Crystal record: La2AsSe (Pmmn)

The starting structure is a calculated one from the Alexandria database (agm003613804).

Method
We optimised the atoms and lattice with plane-wave PBEsol in VASP, keeping the symmetry. For comparison we relaxed it with the machine-learned potential PET-OMAD-S.

Computing times, on virtual CPUs of a shared Intel Xeon server
Method | k-points | One run
PBEsol (VASP) | 8×6×4 | 8.3 min on 1 CPU
r2SCAN (VASP) | 8×6×4 | 94 s on 16 CPUs
OFR2 (VASP) | 8×6×4 | 24 min on 2 CPUs
HSE06 (VASP) | 8×6×4 | 17 min on 16 CPUs
PET-OMAD-S | n/a | under 1 s on 1 CPU
One run is the wall time to compute the 8-atom cell from scratch, at fixed geometry with those k-points, plus any analysis of its bands, orbitals and charges, which differs between methods. HSE06 (VASP) takes its exact exchange from every second k-point along each axis.

The thermal expansion is from quasi-harmonic theory to first order, for the perfect crystal. Against 85 measured crystals, PBEsol's mean coefficient was typically 8% off in insulators and 12% in metals, mostly too low, and one time in ten a quarter off or more. The phonons were computed in supercells, with k-meshes of their own and a smearing of 0.3 eV. The learned potential's expansion is only a rough guide: typically 10% off PBEsol's, and at times a third or more. A metal's electrons add a small part, which the learned potential leaves out. The heat capacity is that of harmonic phonons and any free electrons at the static lattice, with the work of expansion. Against 97 measured crystals, PBEsol's heat capacity was typically 1.5% off, and one time in ten 5% or more.

Structure
The crystal is orthorhombic, Pmmn (No. 59, origin choice 1), with a = 4.295 Å, b = 6.056 Å, c = 8.588 Å. Its sites are As 2b (0, 1/2, 0.127); Se 2b (1/2, 0, 0.376); La 2a (0, 0, 0.119), 2a (0, 0, 0.631).

Properties
Formation energy (eV/atom): PBEsol gives −1.831, PET-OMAD-S gives −1.695
Volume per atom (Å³): PBEsol gives 27.92, PET-OMAD-S gives 28.22
Mean linear thermal expansion coefficient at 300 K (10⁻⁶/K): PBEsol gives 9.7, PET-OMAD-S gives 7.9
Heat capacity at constant pressure at 300 K (J/(K·mol of atoms)): PBEsol gives 24.7, PET-OMAD-S gives 24.5

It has no band gap in PBEsol. It has none in HSE06 either. LDA in the program GPAW has no result, as it didn't converge within the allowed steps.

Stability
At 0 K, PBEsol finds no imaginary vibration at the zone centre.